K2Ga2S2TeSe (Pm)

K2Ga2S2TeSe was modelled from InGaSSe (Pmn21; itself made from InS by substitution) by replacing 50% of the Se by Te in an ordered pattern, then replacing In by K.

How was it computed?
Structure relaxed by PBEsol in our DFT code. Also run on that structure: the hybrid HSE06 (VASP).

Computing times, on virtual CPUs of a shared AMD EPYC server
Method | k-points | One run
PBEsol (our DFT code) | 7×6×3 | 64 s on 1 CPU
r2SCAN (GPAW) | 7×6×3 | not given
PBEsol0 (our DFT code) | 4×4×2 | 2.6 min on 1 CPU
HSE06 (VASP) | 4×3×2 | not given
One run is the wall time to compute the 8-atom cell from scratch, at fixed geometry with those k-points, plus any analysis of its bands, orbitals and charges, which differs between methods. Semilocal runs correct the energies, forces and stresses of PBEsol0 (our DFT code) for a coarse k-mesh, and a single run's time leaves them out.

An atom moved by 1.0 Å as the cell relaxed, so its bonds may not be those that it was built with. The cell's proportions changed by 43% as it relaxed. Spin-orbit coupling is left out of the properties listed below, though the crystal holds Te. The formation energy's elemental references include the S8 molecule.

Where are the atoms?
The crystal is monoclinic, Pm (No. 6), with a = 4.468 Å, b = 3.949 Å, c = 14.206 Å, β = 92.7°. Its sites are S 1b (0.265, 1/2, 0.8249), 1a (0.769, 0, 0.3315); Ga 1b (0.392, 1/2, 0.6826), 1a (0.591, 0, 0.1904); Te 1b (0.412, 1/2, 0.0883); Se 1a (0.517, 0, 0.5944); K 1b (0.272, 1/2, 0.3962), 1a (0.781, 0, 0.8917).

What does the calculation predict?
Property | Method and value
Band gap (eV) | PBEsol gives 0.97, HSE06 gives 1.89
Formation energy (eV/atom) | PBEsol gives −0.724
Volume per atom (Å³) | PBEsol gives 31.30
Bulk modulus (GPa) | PBEsol gives 8

In PBEsol the gap is direct; the valence edge is mainly S p and Te p. The hybrid PBEsol0 in our DFT code disagrees on the band gap, giving 2.54 eV. The machine-learned potential PET-MAD-S 1.6 disagrees on the formation energy, giving −0.930 eV/atom. Local-orbital LDA in the program CP2K has no result, as its relaxation didn't settle in 14 steps. r2SCAN in the program VASP has no result, as it relaxes the parent to another structure.

What is known of its stability?
At 0 K, PBEsol finds no imaginary vibration at the zone centre.